Crystal record: Ba2RuRhSi2 (P-4m2)

Ba2RuRhSi2 was built from Ba2RuRhGe2 (P-4m2) by replacing Ge by Si.

The geometry is from PBEsol (our DFT code, 420 eV cutoff) under symmetry constraints. Values from the hybrid HSE06 (our DFT code), the machine-learned potential PET-MAD-S 1.6 and r2SCAN (VASP) follow a separate relaxation.

Computing times, on virtual CPUs of a shared AMD EPYC server
Method | k-points | One run
PBEsol (our DFT code) | 8×8×4 | 47 s on 1 CPU
r2SCAN (VASP) | 8×8×4 | not given
HSE06 (our DFT code) | 7×7×3 | 91 s on 2 CPUs
PET-MAD-S 1.6 | n/a | under 1 s on 1 CPU
PBEsol+DMFT (w2dynamics) | 8×8×4 | not given
One run is the wall time to compute the 6-atom cell from scratch, at fixed geometry with those k-points, plus any analysis of its bands, orbitals and charges, which differs between methods. DMFT's k-points and times are for primitive cells, which can have fewer atoms, and one run covers its bands and all the iterations of its loop.

HSE06 tends to make a metal's bands too wide and its moments too large, so a GGA is often nearer to measurement. The density of states is a broadened average over interpolated bands, and can be 20% or more from the value at the Fermi level itself.

data_Ba2RuRhSi2
_symmetry_space_group_name_H-M 'P-4m2'
_symmetry_Int_Tables_number 115
_cell_length_a 4.188
_cell_length_b 4.188
_cell_length_c 8.892
_cell_angle_alpha 90
_cell_angle_beta 90
_cell_angle_gamma 90
loop_
_atom_site_label
_atom_site_fract_x
_atom_site_fract_y
_atom_site_fract_z
Si1 0.5 0 0.1261
Ru1 0 0 0
Rh1 0.5 0.5 0
Ba1 0 0.5 0.2987

Property | PBEsol | HSE06 | PET-MAD-S 1.6 | r2SCAN
Formation energy (eV/atom) | −0.690 | −0.803 | −0.729 | −0.745
Volume per atom (Å³) | 25.99 | 28.57 | 25.71 | 28.95
Bulk modulus (GPa) | 26 | 31 | 44 | 28
Density of states at E_F (states/eV per atom) | 0.67 | 0.64 | n/a | 0.77
Shear modulus (GPa) | 20 | 21 | 31 | 18
Debye temperature from elasticity (K) | 210 | 215 | 259 | 203
Highest phonon at Γ (cm⁻¹) | 370 | 379 | 344 | 376

It has no band gap in PBEsol, and the states at the Fermi level are mainly Si p, Ba d and Ba s. It has none in HSE06 either. r2SCAN in our DFT code has no result, as it relaxes the parent to another structure. Dynamical mean-field theory (PBEsol+DMFT in w2dynamics; U = 4.5 eV and J = 0.67 eV on Rh d; U = 4.7 eV and J = 0.62 eV on Ru d) describes the paramagnet at 600 K. Such results depend on U and J. The paramagnet is a Fermi liquid. It has a mass enhancement of 1.0 and no large unscreened d moment.

At 0 K, PBEsol finds no imaginary vibration at the zone centre.